Relaxed structures: TiSi3C4

A uniaxial stress strained TiSi3C4 along [010]. Positive strain is tensile. Indices refer to the conventional cell of the ordered crystal (Amm2). The atoms and the rest of the lattice relaxed, so that the only stress is the imposed one.

TiSi3C4 (Amm2), +0.75% uniaxial strain along [010], relaxed in r2SCAN (VASP):
{"group": "Amm2", "cell": {"a": 3.132, "b": 6.362, "c": 8.886}, "sites": [["C", "2b", 0.5, 0, 0.0003], ["C", "2b", 0.5, 0, 0.5112], ["C", "4d", 0, 0.238, 0.7452], ["Si", "2a", 0, 0, 0.8741], ["Si", "4e", 0.5, 0.2493, 0.6252], ["Ti", "2a", 0, 0, 0.3736]]}

TiSi3C4 (Amm2), +0.75% uniaxial strain along [010], relaxed in PBEsol (Quantum ESPRESSO):
{"group": "Amm2", "cell": {"a": 3.125, "b": 6.352, "c": 8.865}, "sites": [["C", "2b", 0.5, 0, 0.0003], ["C", "2b", 0.5, 0, 0.5107], ["C", "4d", 0, 0.2385, 0.7456], ["Si", "2a", 0, 0, 0.8743], ["Si", "4e", 0.5, 0.2499, 0.1251], ["Ti", "2a", 0, 0, 0.3734]]}

TiSi3C4 (Amm2), +1.5% uniaxial strain along [010], relaxed in r2SCAN (VASP):
{"group": "Amm2", "cell": {"a": 3.132, "b": 6.41, "c": 8.852}, "sites": [["C", "2b", 0.5, 0, 0.0008], ["C", "2b", 0.5, 0, 0.511], ["C", "4d", 0, 0.2374, 0.7455], ["Si", "2a", 0, 0, 0.8741], ["Si", "4e", 0.5, 0.249, 0.6252], ["Ti", "2a", 0, 0, 0.3727]]}

TiSi3C4 (Amm2), +1.5% uniaxial strain along [010], relaxed in PBEsol (Quantum ESPRESSO):
{"group": "Amm2", "cell": {"a": 3.125, "b": 6.399, "c": 8.828}, "sites": [["C", "2b", 0.5, 0, 0.0008], ["C", "2b", 0.5, 0, 0.5106], ["C", "4d", 0, 0.2379, 0.7459], ["Si", "2a", 0, 0, 0.8742], ["Si", "4e", 0.5, 0.2499, 0.625], ["Ti", "2a", 0, 0, 0.3725]]}

TiSi3C4 (Amm2), +2.25% uniaxial strain along [010], relaxed in r2SCAN (VASP):
{"group": "Amm2", "cell": {"a": 3.132, "b": 6.457, "c": 8.817}, "sites": [["C", "2b", 0.5, 0, 0.0012], ["C", "2b", 0.5, 0, 0.5107], ["C", "4d", 0, 0.2367, 0.7459], ["Si", "2a", 0, 0, 0.8742], ["Si", "4e", 0.5, 0.2486, 0.6252], ["Ti", "2a", 0, 0, 0.3718]]}

TiSi3C4 (Amm2), +2.25% uniaxial strain along [010], relaxed in PBEsol (Quantum ESPRESSO):
{"group": "Amm2", "cell": {"a": 3.125, "b": 6.446, "c": 8.79}, "sites": [["C", "2b", 0.5, 0, 0.0013], ["C", "2b", 0.5, 0, 0.5103], ["C", "4d", 0, 0.2373, 0.7463], ["Si", "2a", 0, 0, 0.8743], ["Si", "4e", 0.5, 0.2495, 0.625], ["Ti", "2a", 0, 0, 0.3716]]}

TiSi3C4 (Amm2), +2.25% uniaxial strain along [010], other dimensions held, relaxed in r2SCAN (VASP):
{"group": "Amm2", "cell": {"a": 3.132, "b": 6.457, "c": 8.92}, "sites": [["C", "2b", 0.5, 0, 0.0009], ["C", "2b", 0.5, 0, 0.5109], ["C", "4d", 0, 0.2372, 0.7458], ["Si", "2a", 0, 0, 0.874], ["Si", "4e", 0.5, 0.2486, 0.6252], ["Ti", "2a", 0, 0, 0.3723]]}

TiSi3C4 (Amm2), +2.25% uniaxial strain along [010], other dimensions held, relaxed in PBEsol (Quantum ESPRESSO):
{"group": "Amm2", "cell": {"a": 3.125, "b": 6.446, "c": 8.901}, "sites": [["C", "2b", 0.5, 0, 0.001], ["C", "2b", 0.5, 0, 0.5105], ["C", "4d", 0, 0.2377, 0.7462], ["Si", "2a", 0, 0, 0.8742], ["Si", "4e", 0.5, 0.2495, 0.625], ["Ti", "2a", 0, 0, 0.3721]]}
